Relaxed structures: IrSn

In IrSn, one Ir atom in 18 was replaced by Cd, Sb or Pb. All runs used one cell of 36 atoms, in which the atoms and the lattice relaxed.

Cd substituting for Ir in IrSn (P-3m1), 1 in 18, relaxed in r2SCAN:
{"group": "R-3m", "cell": {"a": 12.058, "c": 16.872}, "sites": [["Cd", "3a", 0, 0, 0], ["Ir", "3b", 0, 0, 0.5], ["Ir", "6c", 0, 0, 0.1618], ["Ir", "6c", 0, 0, 0.3279], ["Ir", "18f", 0, 0.3303, 0], ["Ir", "18g", 0, 0.3253, 0.5], ["Sn", "18h", 0.0983, 0.5491, 0.5753], ["Sn", "18h", 0.1083, 0.5542, 0.9167], ["Sn", "18h", 0.1092, 0.2183, 0.5872]]}

Cd substituting for Ir in IrSn (P-3m1), 1 in 18, relaxed in PBEsol:
{"group": "R-3m", "cell": {"a": 12.033, "c": 16.743}, "sites": [["Cd", "3a", 0, 0, 0], ["Ir", "3b", 0, 0, 0.5], ["Ir", "6c", 0, 0, 0.1622], ["Ir", "6c", 0, 0, 0.3282], ["Ir", "18f", 0, 0.3304, 0], ["Ir", "18g", 0, 0.3253, 0.5], ["Sn", "18h", 0.0988, 0.5494, 0.5756], ["Sn", "18h", 0.1085, 0.5543, 0.9166], ["Sn", "18h", 0.1092, 0.2183, 0.5871]]}

Cd substituting for Ir in IrSn (P-3m1), 1 in 18, relaxed in HSE06:
{"group": "R-3m", "cell": {"a": 11.982, "c": 16.913}, "sites": [["Cd", "3a", 0, 0, 0], ["Ir", "3b", 0, 0, 0.5], ["Ir", "6c", 0, 0, 0.1617], ["Ir", "6c", 0, 0, 0.3275], ["Ir", "18f", 0, 0.3297, 0], ["Ir", "18g", 0, 0.3242, 0.5], ["Sn", "18h", 0.0977, 0.5488, 0.5745], ["Sn", "18h", 0.1078, 0.5539, 0.9168], ["Sn", "18h", 0.1089, 0.2178, 0.588]]}

Sb substituting for Ir in IrSn (P-3m1), 1 in 18, relaxed in r2SCAN:
{"group": "R-3m", "cell": {"a": 12.163, "c": 16.712}, "sites": [["Ir", "3b", 0, 0, 0.5], ["Ir", "6c", 0, 0, 0.1562], ["Ir", "6c", 0, 0, 0.3264], ["Ir", "18f", 0, 0.3388, 0], ["Ir", "18g", 0, 0.3262, 0.5], ["Sb", "3a", 0, 0, 0], ["Sn", "18h", 0.0868, 0.5434, 0.5804], ["Sn", "18h", 0.1087, 0.2173, 0.5864], ["Sn", "18h", 0.1106, 0.2213, 0.2457]]}

Sb substituting for Ir in IrSn (P-3m1), 1 in 18, relaxed in PBEsol:
{"group": "R-3m", "cell": {"a": 12.138, "c": 16.587}, "sites": [["Ir", "3b", 0, 0, 0.5], ["Ir", "6c", 0, 0, 0.1566], ["Ir", "6c", 0, 0, 0.3262], ["Ir", "18f", 0, 0.338, 0], ["Ir", "18g", 0, 0.3257, 0.5], ["Sb", "3a", 0, 0, 0], ["Sn", "18h", 0.0876, 0.5438, 0.5798], ["Sn", "18h", 0.1085, 0.2171, 0.5865], ["Sn", "18h", 0.1109, 0.2217, 0.2461]]}

Sb substituting for Ir in IrSn (P-3m1), 1 in 18, relaxed in HSE06:
{"group": "R-3m", "cell": {"a": 12.074, "c": 16.763}, "sites": [["Ir", "3b", 0, 0, 0.5], ["Ir", "6c", 0, 0, 0.154], ["Ir", "6c", 0, 0, 0.3271], ["Ir", "18f", 0, 0.3437, 0], ["Ir", "18g", 0, 0.3264, 0.5], ["Sb", "3a", 0, 0, 0], ["Sn", "18h", 0.0831, 0.5415, 0.5828], ["Sn", "18h", 0.1087, 0.2174, 0.5864], ["Sn", "18h", 0.109, 0.218, 0.2429]]}

Pb substituting for Ir in IrSn (P-3m1), 1 in 18, relaxed in r2SCAN:
{"group": "R-3m", "cell": {"a": 12.147, "c": 16.791}, "sites": [["Ir", "3b", 0, 0, 0.5], ["Ir", "6c", 0, 0, 0.1589], ["Ir", "6c", 0, 0, 0.3256], ["Ir", "18f", 0, 0.3332, 0], ["Ir", "18g", 0, 0.3237, 0.5], ["Pb", "3a", 0, 0, 0], ["Sn", "18h", 0.0884, 0.5442, 0.5756], ["Sn", "18h", 0.1084, 0.2167, 0.5877], ["Sn", "18h", 0.1086, 0.5543, 0.9153]]}

Pb substituting for Ir in IrSn (P-3m1), 1 in 18, relaxed in PBEsol:
{"group": "R-3m", "cell": {"a": 12.118, "c": 16.673}, "sites": [["Ir", "3b", 0, 0, 0.5], ["Ir", "6c", 0, 0, 0.1595], ["Ir", "6c", 0, 0, 0.3256], ["Ir", "18f", 0, 0.3325, 0], ["Ir", "18g", 0, 0.3232, 0.5], ["Pb", "3a", 0, 0, 0], ["Sn", "18h", 0.0893, 0.5447, 0.5753], ["Sn", "18h", 0.1083, 0.2166, 0.5878], ["Sn", "18h", 0.1083, 0.5542, 0.9156]]}

Pb substituting for Ir in IrSn (P-3m1), 1 in 18, relaxed in HSE06:
{"group": "R-3m", "cell": {"a": 12.071, "c": 16.812}, "sites": [["Ir", "3b", 0, 0, 0.5], ["Ir", "6c", 0, 0, 0.1575], ["Ir", "6c", 0, 0, 0.3254], ["Ir", "18f", 0, 0.3339, 0], ["Ir", "18g", 0, 0.323, 0.5], ["Pb", "3a", 0, 0, 0], ["Sn", "18h", 0.0871, 0.5435, 0.5757], ["Sn", "18h", 0.1082, 0.2164, 0.5882], ["Sn", "18h", 0.1093, 0.5546, 0.9146]]}
